Relaxed structures: Pt7Au2

Films of Pt7Au2 were cut with (0001) or (10-10) faces. Each has the bulk's composition, and bare surfaces. Indices refer to the conventional cell of the ordered crystal (P-31m). On the cubic axes of the simpler crystal in which Pt and Au aren't told apart, (0001) is of the type {111} and (10-10) is of the type {110}. The in-plane lattice was held at the bulk's, and all atoms relaxed.

The (10-10) surface of Pt7Au2 (P-31m), 8.4 Å film, relaxed in r2SCAN (VASP):
18
Lattice="4.8633 0 0 0 6.9318 0 0 0 19.9715" pbc="T T F"
Au 0 0 6.383
Pt 1.612 2.33 6.674
Pt 3.252 4.601 6.674
Pt 2.432 0 7.711
Pt 4.048 2.295 7.836
Pt 0.816 4.637 7.836
Au 0 0 9.266
Pt 1.659 2.311 9.318
Pt 3.204 4.621 9.318
Au 2.432 0 10.706
Pt 4.091 2.311 10.654
Pt 0.773 4.621 10.654
Pt 1.616 2.295 12.136
Pt 3.247 4.637 12.136
Pt 0 0 12.261
Pt 4.043 2.33 13.297
Pt 0.82 4.601 13.297
Au 2.432 0 13.589

The (10-10) surface of Pt7Au2 (P-31m), 8.4 Å film, relaxed in PBEsol (VASP):
18
Lattice="4.83 0 0 0 6.8677 0 0 0 19.9715" pbc="T T F"
Au 0 0 6.431
Pt 1.611 2.31 6.684
Pt 3.219 4.557 6.684
Pt 2.415 0 7.749
Pt 4.024 2.277 7.85
Pt 0.806 4.591 7.85
Au 0 0 9.276
Pt 1.64 2.293 9.322
Pt 3.19 4.574 9.322
Pt 4.055 2.293 10.65
Pt 0.775 4.574 10.65
Au 2.415 0 10.695
Pt 1.609 2.277 12.121
Pt 3.221 4.591 12.121
Pt 0 0 12.222
Pt 4.026 2.31 13.287
Pt 0.804 4.557 13.287
Au 2.415 0 13.54
